Trigonal Hf3TaNb2N6 from first principles

The starting structure is that of NbN (P6_3/mmc), with 1/2 of the Nb replaced by Hf and 1/6 of the Nb replaced by Ta in one ordered arrangement.

Method
We optimised the atoms and lattice with plane-wave r2SCAN in our DFT code, keeping the symmetry. For comparison we relaxed it with LDA (our DFT code) and the machine-learned potential MACE-MPA-0.

Computing times, on virtual CPUs of a shared Intel Xeon (Granite Rapids) server
Method | k-points | One run
r2SCAN (our DFT code) | 12×12×2 | 2 min on 2 CPUs
r2SCAN (VASP) | 12×12×2 | not given
LDA (our DFT code) | 12×12×2 | 1.8 min on 1 CPU
r2SCAN+D3(BJ)-ATM (our DFT code) | 12×12×2 | 68 s on 1 CPU
MACE-MPA-0 | n/a | under 1 s on 1 CPU
One run is the wall time to compute the 12-atom cell from scratch, at fixed geometry with those k-points, plus any analysis of its bands, orbitals and charges, which differs between methods.

The density of states is a broadened average over interpolated bands, and can be 20% or more from the value at the Fermi level itself.

Properties
Property | r2SCAN | LDA | MACE-MPA-0
Formation energy (eV/atom) | −1.540 | −1.763 | −1.447
Bulk modulus (GPa) | n/a | n/a | 315
Density of states within 0.4 eV of E_F (states/eV per atom) | 0.29 | 0.30 | n/a

Stability
At 0 K, MACE-MPA-0 finds no imaginary vibration in a supercell of 48 atoms.

Structure
data_Hf3TaNb2N6
_symmetry_space_group_name_H-M 'P3m1'
_symmetry_Int_Tables_number 156
_cell_length_a 3.049
_cell_length_b 3.049
_cell_length_c 16.543
_cell_angle_alpha 90
_cell_angle_beta 90
_cell_angle_gamma 120
loop_
_atom_site_label
_atom_site_fract_x
_atom_site_fract_y
_atom_site_fract_z
N1 0.3333 0.6667 0.1671
N2 0.3333 0.6667 0.9973
N3 0.3333 0.6667 0.5019
N4 0.3333 0.6667 0.3327
N5 0.3333 0.6667 0.8344
N6 0.3333 0.6667 0.6667
Nb1 0 0 0.583
Nb2 0.6667 0.3333 0.7497
Hf1 0 0 0.2501
Hf2 0.6667 0.3333 0.0845
Hf3 0.6667 0.3333 0.4157
Ta1 0 0 0.917